ZrCo6Si2Ge4 (P-6m2)

ZrCo6Si2Ge4 was modelled from ZrCo6Ge6 (P6/mmm) by replacing 33.3% of the Ge by Si in an ordered pattern.

We optimised the atoms and lattice with plane-wave LDA in Quantum ESPRESSO, keeping the symmetry. We then ran r2SCAN+rVV10 (VASP) on the result. For comparison we relaxed it with the machine-learned potential PET-OMat-S and WC (GPAW).

Computing times, on virtual CPUs of a shared server
Method | k-points | One run
LDA (Quantum ESPRESSO) | 7×7×4 | 2 min on 6 CPUs
WC (GPAW) | 7×7×4 | not given
r2SCAN+rVV10 (VASP) | 7×7×4 | not given
PET-OMat-S | n/a | under 1 s on 1 CPU
One run is the wall time to compute the 13-atom cell from scratch, at fixed geometry with those k-points, plus any analysis of its bands, orbitals and charges, which differs between methods.

The density of states is a broadened average over interpolated bands, and can be 20% or more from the value at the Fermi level itself. The properties listed below are for a state with no moment on Co. A review of the runs doubts the density of states, as the average over energy may be far from the value at the Fermi level itself, and can even change the other way.

data_ZrCo6Si2Ge4
_symmetry_space_group_name_H-M 'P-6m2'
_symmetry_Int_Tables_number 187
_cell_length_a 4.908
_cell_length_b 4.908
_cell_length_c 7.527
_cell_angle_alpha 90
_cell_angle_beta 90
_cell_angle_gamma 120
loop_
_atom_site_label
_atom_site_fract_x
_atom_site_fract_y
_atom_site_fract_z
Co1 0.5 0.0001 0.2497
Si1 0.6667 0.3333 0.5
Ge1 0 0 0.3408
Si2 0.3333 0.6667 0
Ge2 0.6667 0.3333 0
Ge3 0.3333 0.6667 0.5
Zr1 0 0 0

Method | Formation energy (eV/atom) | Volume per atom (Å³) | Bulk modulus (GPa) | Density of states within 0.4 eV of E_F (states/eV per atom)
LDA | −0.523 | 12.08 | n/a | 0.65
PET-OMat-S | −0.425 | 12.85 | 178 | n/a
r2SCAN+rVV10 | n/a | n/a | n/a | 0.54
WC | −0.493 | 12.53 | n/a | 0.70

It has no band gap in LDA, and the states at the Fermi level are mainly Co d.

At 0 K, PET-OMat-S finds it unstable, with imaginary vibration at the zone centre (down to 82i cm⁻¹).